Relaxed structures: Ga3AlP3Sb

One point defect at a time was put into Ga3AlP3Sb: Ga vacancy (site 1 of 3); Al-on-Sb antisite; Ga-on-Sb antisite. The perfect cell has 32 atoms. Its lattice was held, and the atoms relaxed.

Ga3AlP3Sb (Pmm2), relaxed in r2SCAN:
{"group": "Pmm2", "cell": {"a": 3.98, "b": 3.983, "c": 11.237}, "sites": [["Al", "1d", 0.5, 0.5, 0.257], ["Ga", "1a", 0, 0, 0.0207], ["Ga", "1a", 0, 0, 0.4931], ["Ga", "1d", 0.5, 0.5, 0.7291], ["P", "1b", 0, 0.5, 0.3746], ["P", "1c", 0.5, 0, 0.1392], ["P", "1c", 0.5, 0, 0.6114], ["Sb", "1b", 0, 0.5, 0.8749]]}

Ga3AlP3Sb (Pmm2), relaxed in PBEsol:
{"group": "Pmm2", "cell": {"a": 3.971, "b": 3.973, "c": 11.201}, "sites": [["Al", "1c", 0.5, 0, 0.257], ["Ga", "1b", 0, 0.5, 0.0209], ["Ga", "1b", 0, 0.5, 0.4931], ["Ga", "1c", 0.5, 0, 0.7288], ["P", "1a", 0, 0, 0.3749], ["P", "1d", 0.5, 0.5, 0.1391], ["P", "1d", 0.5, 0.5, 0.6113], ["Sb", "1a", 0, 0, 0.8749]]}

Ga3AlP3Sb (Pmm2), relaxed in r2SCAN+D4:
{"group": "Pmm2", "cell": {"a": 3.966, "b": 3.968, "c": 11.191}, "sites": [["Al", "1d", 0.5, 0.5, 0.257], ["Ga", "1a", 0, 0, 0.0209], ["Ga", "1a", 0, 0, 0.493], ["Ga", "1d", 0.5, 0.5, 0.7289], ["P", "1b", 0, 0.5, 0.3746], ["P", "1c", 0.5, 0, 0.1393], ["P", "1c", 0.5, 0, 0.6113], ["Sb", "1b", 0, 0.5, 0.8749]]}

A neutral Ga vacancy (site 1 of 3) in Ga3AlP3Sb (Pmm2), 32-atom cell, relaxed in r2SCAN:
{"group": "Fmm2", "cell": {"a": 7.965, "b": 15.922, "c": 22.474}, "sites": [["Al", "16e", 0.242, 0.1255, 0.8735], ["Ga", "4a", 0, 0, 0.2566], ["Ga", "4a", 0, 0, 0.4929], ["Ga", "4a", 0, 0, 0.7551], ["Ga", "8c", 0, 0.2493, 0.7541], ["Ga", "8c", 0, 0.2494, 0.4833], ["Ga", "16e", 0.2483, 0.1169, 0.136], ["P", "8b", 0.25, 0.25, 0.3127], ["P", "8c", 0, 0.122, 0.4298], ["P", "8c", 0, 0.1223, 0.9346], ["P", "8c", 0, 0.1233, 0.6936], ["P", "8c", 0, 0.1241, 0.1955], ["P", "8d", 0.2481, 0, 0.8144], ["Sb", "8b", 0.25, 0.25, 0.0637], ["Sb", "8d", 0.205, 0, 0.0524]]}

A neutral Ga vacancy (site 1 of 3) in Ga3AlP3Sb (Pmm2), 32-atom cell, relaxed in PBEsol:
{"group": "Fmm2", "cell": {"a": 7.947, "b": 15.883, "c": 22.403}, "sites": [["Al", "16e", 0.2408, 0.1255, 0.8739], ["Ga", "4a", 0, 0, 0.2567], ["Ga", "4a", 0, 0, 0.4931], ["Ga", "4a", 0, 0, 0.7551], ["Ga", "8c", 0, 0.2495, 0.7538], ["Ga", "8c", 0, 0.2499, 0.4834], ["Ga", "16e", 0.248, 0.1155, 0.1355], ["P", "8b", 0.25, 0.25, 0.3129], ["P", "8c", 0, 0.1192, 0.9368], ["P", "8c", 0, 0.1221, 0.4298], ["P", "8c", 0, 0.1231, 0.6933], ["P", "8c", 0, 0.1238, 0.1952], ["P", "8d", 0.248, 0, 0.8146], ["Sb", "8b", 0.25, 0.25, 0.064], ["Sb", "8d", 0.2006, 0, 0.0501]]}

A neutral Ga vacancy (site 1 of 3) in Ga3AlP3Sb (Pmm2), 32-atom cell, relaxed in r2SCAN+D4:
{"group": "Fmm2", "cell": {"a": 7.936, "b": 15.863, "c": 22.383}, "sites": [["Al", "16e", 0.2418, 0.1255, 0.8736], ["Ga", "4a", 0, 0, 0.2566], ["Ga", "4a", 0, 0, 0.493], ["Ga", "4a", 0, 0, 0.7551], ["Ga", "8c", 0, 0.2493, 0.754], ["Ga", "8c", 0, 0.2496, 0.4833], ["Ga", "16e", 0.2483, 0.1166, 0.1359], ["P", "8b", 0.25, 0.25, 0.3128], ["P", "8c", 0, 0.1215, 0.935], ["P", "8c", 0, 0.122, 0.4299], ["P", "8c", 0, 0.1232, 0.6935], ["P", "8c", 0, 0.1241, 0.1954], ["P", "8d", 0.2481, 0, 0.8144], ["Sb", "8b", 0.25, 0.25, 0.0638], ["Sb", "8d", 0.2041, 0, 0.0518]]}

A neutral Al-on-Sb antisite in Ga3AlP3Sb (Pmm2), 32-atom cell, spin-polarized, relaxed in r2SCAN:
{"group": "Fmm2", "cell": {"a": 7.965, "b": 15.922, "c": 22.474}, "sites": [["Al", "4a", 0, 0, 0.8104], ["Al", "8c", 0, 0.1248, 0.1206], ["Al", "8c", 0, 0.1266, 0.622], ["Ga", "8b", 0.25, 0.25, 0.0037], ["Ga", "8b", 0.25, 0.25, 0.2393], ["Ga", "8c", 0, 0.1126, 0.8888], ["Ga", "8c", 0, 0.127, 0.3848], ["Ga", "8d", 0.2346, 0, 0.7383], ["Ga", "8d", 0.2458, 0, 0.5046], ["P", "4a", 0, 0, 0.0618], ["P", "4a", 0, 0, 0.5649], ["P", "8c", 0, 0.2497, 0.0622], ["P", "16e", 0.2477, 0.1247, 0.445], ["P", "16e", 0.248, 0.1255, 0.1797], ["Sb", "4a", 0, 0, 0.3101], ["Sb", "8c", 0, 0.2413, 0.8129]]}

A neutral Al-on-Sb antisite in Ga3AlP3Sb (Pmm2), 32-atom cell, spin-polarized, relaxed in PBEsol:
{"group": "Fmm2", "cell": {"a": 7.947, "b": 15.883, "c": 22.403}, "sites": [["Al", "4a", 0, 0, 0.8104], ["Al", "8c", 0, 0.1247, 0.1204], ["Al", "8c", 0, 0.1268, 0.6221], ["Ga", "8b", 0.25, 0.25, 0.0036], ["Ga", "8b", 0.25, 0.25, 0.2394], ["Ga", "8c", 0, 0.1118, 0.8893], ["Ga", "8c", 0, 0.1271, 0.3846], ["Ga", "8d", 0.2346, 0, 0.738], ["Ga", "8d", 0.2452, 0, 0.5046], ["P", "4a", 0, 0, 0.0614], ["P", "4a", 0, 0, 0.5652], ["P", "8c", 0, 0.2497, 0.062], ["P", "16e", 0.2473, 0.1246, 0.445], ["P", "16e", 0.2477, 0.1256, 0.1798], ["Sb", "4a", 0, 0, 0.3098], ["Sb", "8c", 0, 0.2403, 0.8132]]}

A neutral Al-on-Sb antisite in Ga3AlP3Sb (Pmm2), 32-atom cell, spin-polarized, relaxed in r2SCAN+D4:
{"group": "Fmm2", "cell": {"a": 7.936, "b": 15.863, "c": 22.383}, "sites": [["Al", "4a", 0, 0, 0.8104], ["Al", "8c", 0, 0.1248, 0.1205], ["Al", "8c", 0, 0.1267, 0.622], ["Ga", "8b", 0.25, 0.25, 0.0036], ["Ga", "8b", 0.25, 0.25, 0.2393], ["Ga", "8c", 0, 0.1122, 0.889], ["Ga", "8c", 0, 0.1271, 0.3847], ["Ga", "8d", 0.2347, 0, 0.7382], ["Ga", "8d", 0.2456, 0, 0.5046], ["P", "4a", 0, 0, 0.0617], ["P", "4a", 0, 0, 0.565], ["P", "8c", 0, 0.2497, 0.0621], ["P", "16e", 0.2476, 0.1246, 0.4449], ["P", "16e", 0.2479, 0.1255, 0.1797], ["Sb", "4a", 0, 0, 0.31], ["Sb", "8c", 0, 0.2409, 0.8131]]}

A neutral Ga-on-Sb antisite in Ga3AlP3Sb (Pmm2), 32-atom cell, spin-polarized, relaxed in r2SCAN:
{"group": "Fmm2", "cell": {"a": 7.965, "b": 15.922, "c": 22.474}, "sites": [["Al", "8c", 0, 0.1246, 0.1209], ["Al", "8c", 0, 0.1264, 0.622], ["Ga", "4a", 0, 0, 0.8103], ["Ga", "8b", 0.25, 0.25, 0.0034], ["Ga", "8b", 0.25, 0.25, 0.2392], ["Ga", "8c", 0, 0.1121, 0.8874], ["Ga", "8c", 0, 0.1269, 0.3851], ["Ga", "8d", 0.2335, 0, 0.7395], ["Ga", "8d", 0.2462, 0, 0.5045], ["P", "4a", 0, 0, 0.0619], ["P", "4a", 0, 0, 0.5647], ["P", "8c", 0, 0.2497, 0.0622], ["P", "16e", 0.2486, 0.1244, 0.4446], ["P", "16e", 0.2487, 0.1252, 0.18], ["Sb", "4a", 0, 0, 0.3105], ["Sb", "8c", 0, 0.2418, 0.8128]]}

A neutral Ga-on-Sb antisite in Ga3AlP3Sb (Pmm2), 32-atom cell, spin-polarized, relaxed in PBEsol:
{"group": "Fmm2", "cell": {"a": 7.947, "b": 15.883, "c": 22.403}, "sites": [["Al", "8c", 0, 0.1245, 0.1208], ["Al", "8c", 0, 0.1266, 0.6221], ["Ga", "4a", 0, 0, 0.8103], ["Ga", "8b", 0.25, 0.25, 0.0034], ["Ga", "8b", 0.25, 0.25, 0.2393], ["Ga", "8c", 0, 0.1114, 0.8876], ["Ga", "8c", 0, 0.1269, 0.385], ["Ga", "8d", 0.2331, 0, 0.7393], ["Ga", "8d", 0.2457, 0, 0.5045], ["P", "4a", 0, 0, 0.0616], ["P", "4a", 0, 0, 0.5649], ["P", "8c", 0, 0.2496, 0.062], ["P", "16e", 0.2484, 0.1252, 0.1801], ["P", "16e", 0.2484, 0.1245, 0.4446], ["Sb", "4a", 0, 0, 0.3102], ["Sb", "8c", 0, 0.2412, 0.813]]}

A neutral Ga-on-Sb antisite in Ga3AlP3Sb (Pmm2), 32-atom cell, spin-polarized, relaxed in r2SCAN+D4:
{"group": "Fmm2", "cell": {"a": 7.936, "b": 15.863, "c": 22.383}, "sites": [["Al", "8c", 0, 0.1246, 0.1209], ["Al", "8c", 0, 0.1265, 0.622], ["Ga", "4a", 0, 0, 0.8103], ["Ga", "8b", 0.25, 0.25, 0.0034], ["Ga", "8b", 0.25, 0.25, 0.2392], ["Ga", "8c", 0, 0.1118, 0.8875], ["Ga", "8c", 0, 0.127, 0.385], ["Ga", "8d", 0.2335, 0, 0.7395], ["Ga", "8d", 0.246, 0, 0.5045], ["P", "4a", 0, 0, 0.0619], ["P", "4a", 0, 0, 0.5648], ["P", "8c", 0, 0.2497, 0.0622], ["P", "16e", 0.2486, 0.1244, 0.4446], ["P", "16e", 0.2486, 0.1252, 0.1801], ["Sb", "4a", 0, 0, 0.3104], ["Sb", "8c", 0, 0.2415, 0.8129]]}
